Relaxed structures: ScInCd2Al2O8

Hydrostatic pressure was applied to ScInCd2Al2O8. The atoms and the lattice relaxed at each pressure.

ScInCd2Al2O8 (Pm), at 3 GPa, relaxed in PBE:
{"group": "Pm", "cell": {"a": 5.752, "b": 3.309, "c": 9.163, "beta": 102.49}, "sites": [["Al", "1a", 0.215, 0, 0.6498], ["Al", "1b", 0.7188, 0.5, 0.6492], ["Cd", "1a", 0.7715, 0, 0.3283], ["Cd", "1b", 0.2751, 0.5, 0.3329], ["In", "1a", 0.9936, 0, 0.9757], ["O", "1a", 0.1441, 0, 0.4437], ["O", "1a", 0.2909, 0, 0.8599], ["O", "1a", 0.6865, 0, 0.0878], ["O", "1a", 0.8859, 0, 0.6556], ["O", "1b", 0.2103, 0.5, 0.0927], ["O", "1b", 0.3872, 0.5, 0.6598], ["O", "1b", 0.6465, 0.5, 0.4435], ["O", "1b", 0.7858, 0.5, 0.86], ["Sc", "1b", 0.4889, 0.5, 0.9609]]}

ScInCd2Al2O8 (Pm), at 6 GPa, relaxed in PBE:
{"group": "Pm", "cell": {"a": 5.709, "b": 3.286, "c": 9.136, "beta": 102.66}, "sites": [["Al", "1a", 0.2145, 0, 0.6497], ["Al", "1b", 0.7184, 0.5, 0.6492], ["Cd", "1a", 0.7685, 0, 0.3275], ["Cd", "1b", 0.2722, 0.5, 0.3324], ["In", "1a", 0.9955, 0, 0.9763], ["O", "1a", 0.1423, 0, 0.4439], ["O", "1a", 0.2914, 0, 0.8598], ["O", "1a", 0.6885, 0, 0.088], ["O", "1a", 0.8854, 0, 0.6557], ["O", "1b", 0.2136, 0.5, 0.0934], ["O", "1b", 0.387, 0.5, 0.6598], ["O", "1b", 0.6451, 0.5, 0.4436], ["O", "1b", 0.7871, 0.5, 0.86], ["Sc", "1b", 0.4905, 0.5, 0.9609]]}

ScInCd2Al2O8 (Pm), at 12 GPa, relaxed in PBE:
{"group": "Pm", "cell": {"a": 5.573, "b": 3.231, "c": 8.884, "beta": 103.72}, "sites": [["Al", "1a", 0.4492, 0, 0.6451], ["Al", "1b", 0.9465, 0.5, 0.6439], ["Cd", "1a", 0.6594, 0, 0.3098], ["Cd", "1b", 0.1614, 0.5, 0.3081], ["In", "1a", 0.9094, 0, 0.9808], ["O", "1a", 0.3051, 0, 0.108], ["O", "1a", 0.3675, 0, 0.4373], ["O", "1a", 0.5288, 0, 0.8656], ["O", "1a", 0.7865, 0, 0.6575], ["O", "1b", 0.0334, 0.5, 0.8647], ["O", "1b", 0.2894, 0.5, 0.664], ["O", "1b", 0.7877, 0.5, 0.1137], ["O", "1b", 0.8726, 0.5, 0.4365], ["Sc", "1b", 0.403, 0.5, 0.9651]]}
